Relaxed structures: Sn3Ge3Si4

In Sn3Ge3Si4, every Si atom was replaced by C or Pb. Each began in the structure of Sn3Ge3Si4, and the atoms and the lattice relaxed within its symmetry.

Sn3Ge3Si4 (R3m), relaxed in r2SCAN (our DFT code):
{"group": "R3m", "cell": {"a": 4.135, "c": 50.8}, "sites": [["Ge", "3a", 0, 0, 0.0496], ["Ge", "3a", 0, 0, 0.2511], ["Ge", "3a", 0, 0, 0.8564], ["Si", "3a", 0, 0, 0.0965], ["Si", "3a", 0, 0, 0.2987], ["Si", "3a", 0, 0, 0.6455], ["Si", "3a", 0, 0, 0.9034], ["Sn", "3a", 0, 0, 0.4481], ["Sn", "3a", 0, 0, 0.5037], ["Sn", "3a", 0, 0, 0.6969]]}

Sn3Ge3Si4 (R3m), relaxed in PBEsol (our DFT code):
{"group": "R3m", "cell": {"a": 4.123, "c": 50.675}, "sites": [["Ge", "3a", 0, 0, 0.0496], ["Ge", "3a", 0, 0, 0.2512], ["Ge", "3a", 0, 0, 0.8565], ["Si", "3a", 0, 0, 0.0966], ["Si", "3a", 0, 0, 0.2988], ["Si", "3a", 0, 0, 0.6453], ["Si", "3a", 0, 0, 0.9037], ["Sn", "3a", 0, 0, 0.4482], ["Sn", "3a", 0, 0, 0.5037], ["Sn", "3a", 0, 0, 0.6966]]}

Sn3Ge3Si4 (R3m), relaxed in N12 (VASP):
{"group": "R3m", "cell": {"a": 4.103, "c": 50.486}, "sites": [["Ge", "3a", 0, 0, 0.0495], ["Ge", "3a", 0, 0, 0.2514], ["Ge", "3a", 0, 0, 0.8568], ["Si", "3a", 0, 0, 0.0963], ["Si", "3a", 0, 0, 0.2989], ["Si", "3a", 0, 0, 0.6453], ["Si", "3a", 0, 0, 0.9038], ["Sn", "3a", 0, 0, 0.4479], ["Sn", "3a", 0, 0, 0.5037], ["Sn", "3a", 0, 0, 0.6964]]}

Sn3Ge3Si4 (R3m), relaxed in HSE06 (our DFT code):
{"group": "R3m", "cell": {"a": 4.132, "c": 50.794}, "sites": [["Ge", "3a", 0, 0, 0.0496], ["Ge", "3a", 0, 0, 0.2512], ["Ge", "3a", 0, 0, 0.8562], ["Si", "3a", 0, 0, 0.0966], ["Si", "3a", 0, 0, 0.2988], ["Si", "3a", 0, 0, 0.6457], ["Si", "3a", 0, 0, 0.9033], ["Sn", "3a", 0, 0, 0.448], ["Sn", "3a", 0, 0, 0.5036], ["Sn", "3a", 0, 0, 0.6969]]}

Sn3Ge3C4 (R3m), unstable to distortion according to a learned potential, relaxed in r2SCAN (our DFT code):
{"group": "R3m", "cell": {"a": 3.126, "c": 61.161}, "sites": [["C", "3a", 0, 0, 0.0949], ["C", "3a", 0, 0, 0.2918], ["C", "3a", 0, 0, 0.6332], ["C", "3a", 0, 0, 0.9149], ["Ge", "3a", 0, 0, 0.0636], ["Ge", "3a", 0, 0, 0.2594], ["Ge", "3a", 0, 0, 0.8825], ["Sn", "3a", 0, 0, 0.4458], ["Sn", "3a", 0, 0, 0.4937], ["Sn", "3a", 0, 0, 0.6702]]}

Sn3Ge3C4 (R3m), unstable to distortion according to a learned potential, relaxed in PBEsol (our DFT code):
{"group": "R3m", "cell": {"a": 3.104, "c": 58.28}, "sites": [["C", "3a", 0, 0, 0.0939], ["C", "3a", 0, 0, 0.2928], ["C", "3a", 0, 0, 0.6342], ["C", "3a", 0, 0, 0.9135], ["Ge", "3a", 0, 0, 0.0612], ["Ge", "3a", 0, 0, 0.2586], ["Ge", "3a", 0, 0, 0.8793], ["Sn", "3a", 0, 0, 0.4461], ["Sn", "3a", 0, 0, 0.4973], ["Sn", "3a", 0, 0, 0.6731]]}

Sn3Ge3C4 (R3m), unstable to distortion according to a learned potential, relaxed in HSE06 (our DFT code):
{"group": "R3m", "cell": {"a": 3.124, "c": 60.151}, "sites": [["C", "3a", 0, 0, 0.0852], ["C", "3a", 0, 0, 0.3662], ["C", "3a", 0, 0, 0.7076], ["C", "3a", 0, 0, 0.9054], ["Ge", "3a", 0, 0, 0.1181], ["Ge", "3a", 0, 0, 0.7405], ["Ge", "3a", 0, 0, 0.9369], ["Sn", "3a", 0, 0, 0.3288], ["Sn", "3a", 0, 0, 0.5064], ["Sn", "3a", 0, 0, 0.5549]]}

Sn3Ge3Pb4 (R3m), unstable to distortion according to a learned potential, relaxed in PBEsol (our DFT code):
{"group": "R3m", "cell": {"a": 4.515, "c": 56.829}, "sites": [["Ge", "3a", 0, 0, 0.0506], ["Ge", "3a", 0, 0, 0.2473], ["Ge", "3a", 0, 0, 0.8498], ["Pb", "3a", 0, 0, 0.0988], ["Pb", "3a", 0, 0, 0.2951], ["Pb", "3a", 0, 0, 0.6519], ["Pb", "3a", 0, 0, 0.8983], ["Sn", "3a", 0, 0, 0.4525], ["Sn", "3a", 0, 0, 0.5025], ["Sn", "3a", 0, 0, 0.7032]]}

Sn3Ge3Pb4 (R3m), unstable to distortion according to a learned potential, relaxed in N12 (VASP):
{"group": "R3m", "cell": {"a": 4.546, "c": 57.262}, "sites": [["Ge", "3a", 0, 0, 0.0507], ["Ge", "3a", 0, 0, 0.2472], ["Ge", "3a", 0, 0, 0.8497], ["Pb", "3a", 0, 0, 0.0989], ["Pb", "3a", 0, 0, 0.2949], ["Pb", "3a", 0, 0, 0.652], ["Pb", "3a", 0, 0, 0.8982], ["Sn", "3a", 0, 0, 0.4525], ["Sn", "3a", 0, 0, 0.5024], ["Sn", "3a", 0, 0, 0.7034]]}

Sn3Ge3Pb4 (R3m), unstable to distortion according to a learned potential, relaxed in HSE06 (our DFT code):
{"group": "R3m", "cell": {"a": 4.537, "c": 56.755}, "sites": [["Ge", "3a", 0, 0, 0.0508], ["Ge", "3a", 0, 0, 0.2474], ["Ge", "3a", 0, 0, 0.8497], ["Pb", "3a", 0, 0, 0.0991], ["Pb", "3a", 0, 0, 0.2953], ["Pb", "3a", 0, 0, 0.6519], ["Pb", "3a", 0, 0, 0.8983], ["Sn", "3a", 0, 0, 0.452], ["Sn", "3a", 0, 0, 0.5022], ["Sn", "3a", 0, 0, 0.7033]]}
